Relaxed structures: Hf6C5

In Hf6C5, one C atom in 15 (site 3 of 3) was replaced by B or P. All runs used one cell of 33 atoms, in which the atoms and the lattice relaxed.

Hf6C5 (C2/m), relaxed in r2SCAN (VASP):
{"group": "C2/m", "cell": {"a": 5.682, "b": 9.822, "c": 5.683, "beta": 109.54}, "sites": [["C", "2d", 0, 0.5, 0.5], ["C", "4g", 0, 0.3333, 0], ["C", "4h", 0, 0.1678, 0.5], ["Hf", "4i", 0.2395, 0.5, 0.2617], ["Hf", "8j", 0.2407, 0.3262, 0.746]]}

B substituting for C (site 3 of 3) in Hf6C5 (C2/m), 1 in 15, relaxed in r2SCAN (VASP):
33
Lattice="0.9409 -4.9233 5.3677 0.9409 4.9233 5.3677 -7.6066 0 5.3584" pbc="T T T"
Hf -1.985 -0.001 1.407
C -3.791 -0.006 2.681
Hf -0.066 -3.212 4.011
Hf -5.605 -0.02 3.974
Hf 0.076 0 3.956
Hf -0.051 3.212 3.998
C -1.908 -3.281 5.365
C -4.749 -1.64 5.358
C 0.932 -1.64 5.371
C -4.742 1.642 5.374
C 0.926 1.642 5.356
C -1.908 3.281 5.365
Hf -3.75 -3.212 6.718
Hf -0.917 -1.711 6.732
Hf -0.915 1.714 6.727
Hf -3.766 3.212 6.731
Hf -3.892 0 6.773
C -0.015 -3.273 8.049
C -2.852 -1.647 8.05
C -5.711 0.011 8.044
C -0.026 -0.006 8.048
C -2.861 1.651 8.048
C -5.711 3.259 8.044
C -0.024 3.277 8.047
Hf -1.831 -0.001 9.322
Hf -1.961 -3.209 9.37
Hf -4.791 -1.684 9.385
Hf -4.814 1.711 9.368
Hf -1.958 3.212 9.365
Hf -5.668 -3.212 12.087
Hf -5.818 -0.02 12.114
Hf -5.691 3.24 12.07
B -4.771 1.633 13.411

B substituting for C (site 3 of 3) in Hf6C5 (C2/m), 1 in 15, relaxed in PBEsol (VASP):
33
Lattice="0.9353 -4.8916 5.3354 0.9353 4.8916 5.3354 -7.556 0 5.3252" pbc="T T T"
Hf -1.965 -0.001 1.393
C -3.767 -0.005 2.664
Hf 0.069 0 3.937
Hf -0.066 -3.198 3.991
Hf -5.572 -0.023 3.956
Hf -0.046 3.198 3.974
C -1.895 -3.26 5.332
C -4.717 -1.629 5.327
C 0.927 -1.629 5.337
C -4.713 1.63 5.339
C 0.923 1.63 5.325
C -1.895 3.262 5.332
Hf -3.724 -3.198 6.673
Hf -0.914 -1.693 6.691
Hf -3.859 0 6.727
Hf -0.912 1.697 6.685
Hf -3.744 3.198 6.69
C -0.013 -3.251 8
C -2.833 -1.638 8.001
C -5.673 0.009 7.995
C -0.023 -0.005 8
C -2.842 1.64 7.999
C -5.673 3.241 7.995
C -0.022 3.253 7.999
Hf -1.942 -3.195 9.314
Hf -4.752 -1.663 9.331
Hf -1.825 -0.001 9.27
Hf -4.777 1.694 9.312
Hf -1.94 3.198 9.308
Hf -5.634 -3.198 12.013
Hf -5.774 -0.023 12.033
Hf -5.658 3.229 11.994
B -4.738 1.624 13.33

P substituting for C (site 3 of 3) in Hf6C5 (C2/m), 1 in 15, relaxed in r2SCAN (VASP):
33
Lattice="0.9491 -4.9469 5.3859 0.9491 4.9469 5.3859 -7.6717 0 5.3763" pbc="T T T"
Hf -2.007 -0.005 1.415
C -3.81 -0.009 2.698
Hf -5.575 -0.084 4.039
Hf 0.073 0.009 3.955
Hf -0.063 3.218 4.004
Hf -0.155 -3.206 4.057
C -1.924 -3.292 5.383
C -4.774 -1.664 5.387
C 0.925 -1.664 5.379
C -4.775 1.653 5.392
C 0.926 1.653 5.373
C -1.924 3.294 5.383
Hf -3.694 -3.206 6.708
Hf -0.93 1.729 6.742
Hf -0.924 -1.725 6.764
Hf -3.922 0.009 6.811
Hf -3.786 3.218 6.761
C -0.014 -3.291 8.076
C -2.875 -1.653 8.08
C -5.76 0.013 8.071
C -0.039 -0.009 8.067
C -2.886 1.655 8.075
C -5.76 3.269 8.071
C -0.025 3.293 8.071
Hf -1.97 -3.218 9.409
Hf -1.842 -0.005 9.35
Hf -4.863 1.72 9.392
Hf -1.976 3.222 9.387
Hf -4.79 -1.617 9.482
Hf -5.782 3.329 12.045
Hf -5.708 -3.227 12.136
Hf -5.946 -0.084 12.103
P -4.811 1.623 13.457

P substituting for C (site 3 of 3) in Hf6C5 (C2/m), 1 in 15, relaxed in PBEsol (VASP):
33
Lattice="0.9428 -4.9147 5.3532 0.9428 4.9147 5.3532 -7.6235 0 5.3443" pbc="T T T"
Hf -1.988 -0.004 1.401
C -3.787 -0.008 2.682
Hf 0.067 0.007 3.935
Hf -0.153 -3.195 4.033
Hf -5.546 -0.084 4.017
Hf -0.059 3.204 3.98
C 0.919 -1.654 5.343
C 0.921 1.641 5.341
C -1.913 -3.272 5.35
C -4.744 -1.654 5.358
C -4.747 1.641 5.36
C -1.913 3.275 5.35
Hf -3.673 -3.195 6.667
Hf -0.923 -1.708 6.721
Hf -0.93 1.711 6.701
Hf -3.766 3.204 6.72
Hf -3.892 0.007 6.765
C -0.014 -3.269 8.026
C -2.857 -1.645 8.032
C -5.724 0.012 8.022
C -0.038 -0.008 8.019
C -2.868 1.646 8.028
C -5.724 3.251 8.022
C -0.025 3.27 8.022
Hf -1.837 -0.004 9.3
Hf -4.828 1.704 9.338
Hf -1.959 3.207 9.332
Hf -1.953 -3.204 9.352
Hf -4.755 -1.601 9.427
Hf -5.903 -0.084 12.028
Hf -5.751 3.313 11.971
Hf -5.678 -3.21 12.06
P -4.782 1.617 13.376
